Crystal record: TiAuLi2 (P4/mmm)

This crystal was modelled from TiAuCu2 (Pmmm; itself made from AuCu by substitution) by replacing Cu by Li.

How was it computed?
PBEsol: plane-wave DFT (GPAW), gave the structure
PET-OMat-S: machine-learned potential, relaxed for itself

Computing times, on virtual CPUs of a shared server
Method | k-points | One run
PBEsol (GPAW) | 12×12×7 | 1.8 min on 2 CPUs
PET-OMat-S | n/a | under 1 s on 1 CPU
One run is the wall time to compute the 4-atom cell from scratch, at fixed geometry with those k-points, plus any analysis of its bands, orbitals and charges, which differs between methods.

A machine-learned potential finds that this structure, once disturbed, distorts and gains at least 87 meV per atom. The density of states is a broadened average over interpolated bands, and can be 20% or more from the value at the Fermi level itself. The Fermi velocity is from interpolated bands, which at times puts it 10 to 20% too low. Bulk TiAuLi2 was computed with parallel spins. At its relaxed geometry under PBEsol, the lower of two antiparallel starts ends about 45 meV per magnetic atom higher, and no other order was tried.

Where are the atoms?
The crystal is tetragonal (P4/mmm). Its primitive cell in POSCAR format:
TiAuLi2
1.0
-3.1995 0 0
0 -3.1995 0
0 0 6.0226
Ti Li Au
1 2 1
Direct
0 0 0
0.5 0.5 0.2876
0.5 0.5 0.7124
0 0 0.5

What is known of its stability?
At 0 K, PET-OMat-S finds it unstable, with imaginary vibration in a supercell of 16 atoms (down to 30i cm⁻¹). In PBEsol it is unstable against its elements.

What does the calculation predict?
Property | Method and value
Formation energy (eV/atom) | PBEsol gives 0.021, PET-OMat-S gives −0.044
Spin moment per atom (μB) | PBEsol gives 0.40
Volume per atom (Å³) | PBEsol gives 15.41, PET-OMat-S gives 15.95
Bulk modulus (GPa) | PET-OMat-S gives 53
Density of states at E_F (states/eV per atom) | PBEsol gives 0.72
Mean Fermi velocity (10⁵ m/s) | PBEsol gives 3.0

It has no band gap in PBEsol, and the states at the Fermi level are mainly Ti d.